Relaxed structures: ZnS

One point defect at a time was put into strained ZnS: S vacancy (site 2 of 2); Zn vacancy (site 1 of 2); Zn vacancy (site 2 of 2). The perfect cell has 32 atoms. Its lattice was held, and the atoms relaxed.

A neutral S vacancy (site 2 of 2) in ZnS (P63mc), under +1.6% of biaxial strain in the (0001) plane, 32-atom cell, relaxed in PBEsol (VASP):
31
Lattice="-3.8471 -6.6634 0 -3.8471 6.6634 0 0 0 -12.272" pbc="T T T"
Zn -3.847 0.003 -12.27
S -3.847 -6.629 -9.991
S -5.778 -3.308 -9.974
S -1.915 -3.308 -9.974
S -3.847 0.031 -9.949
Zn -3.847 -2.204 -9.223
Zn -5.788 1.139 -9.182
Zn -1.905 1.139 -9.182
Zn -3.847 4.507 -9.16
S -3.847 -2.185 -6.897
S -5.797 1.169 -6.853
S -1.896 1.169 -6.853
S -3.847 4.664 -6.803
Zn -3.847 0.056 -6.247
Zn -5.71 3.41 -6.193
Zn -1.983 3.41 -6.193
Zn -3.847 -6.426 -5.621
S -3.847 0.033 -3.88
S -5.796 3.274 -3.863
S -1.897 3.274 -3.863
Zn -3.847 -4.958 -3.447
Zn -3.847 2.267 -3.084
Zn -5.527 -1.282 -3.031
Zn -2.167 -1.282 -3.031
S -3.847 -4.507 -0.952
S -5.769 -1.135 -0.764
S -1.924 -1.135 -0.764
S -3.847 2.209 -0.764
Zn -3.847 -6.634 -0.037
Zn -5.726 -3.399 -0.044
Zn -1.967 -3.399 -0.044

A neutral Zn vacancy (site 1 of 2) in ZnS (P63mc), under +1.6% of biaxial strain in the (0001) plane, 32-atom cell, spin-polarized, relaxed in PBEsol (VASP):
{"group": "P3m1", "cell": {"a": 7.694, "c": 12.272}, "sites": [["S", "1a", 0, 0, 0.0677], ["S", "1b", "1/3", "2/3", 0.5621], ["S", "1c", "2/3", "1/3", 0.3097], ["S", "1c", "2/3", "1/3", 0.812], ["S", "3d", 0.001, 0.5005, 0.0613], ["S", "3d", 0.1664, 0.3328, 0.8125], ["S", "3d", 0.1665, 0.3331, 0.3099], ["S", "3d", 0.3327, 0.1663, 0.5604], ["Zn", "1b", "1/3", "2/3", 0.7527], ["Zn", "1c", "2/3", "1/3", 0.0032], ["Zn", "1c", "2/3", "1/3", 0.4991], ["Zn", "3d", 0.0059, 0.5029, 0.2526], ["Zn", "3d", 0.1624, 0.3247, 0.0042], ["Zn", "3d", 0.1671, 0.3342, 0.4961], ["Zn", "3d", 0.3332, 0.1666, 0.7507]]}

A neutral Zn vacancy (site 2 of 2) in ZnS (P63mc), under +1.6% of biaxial strain in the (0001) plane, 32-atom cell, spin-polarized, relaxed in PBEsol (VASP):
{"group": "P3m1", "cell": {"a": 7.694, "c": 12.272}, "sites": [["S", "1a", 0, 0, 0.3194], ["S", "1a", 0, 0, 0.8101], ["S", "1b", "1/3", "2/3", 0.0615], ["S", "1c", "2/3", "1/3", 0.5593], ["S", "3d", 0.1663, 0.3327, 0.5595], ["S", "3d", 0.3325, 0.1663, 0.0619], ["S", "3d", 0.5, 0.0001, 0.8115], ["S", "3d", 0.5006, 0.0012, 0.3116], ["Zn", "1a", 0, 0, 0.9998], ["Zn", "1b", "1/3", "2/3", 0.2532], ["Zn", "1c", "2/3", "1/3", 0.7489], ["Zn", "3d", 0.0062, 0.5031, 0.5024], ["Zn", "3d", 0.1671, 0.3343, 0.7461], ["Zn", "3d", 0.3237, 0.1618, 0.2543], ["Zn", "3d", 0.5002, 0.0005, 0.0016]]}
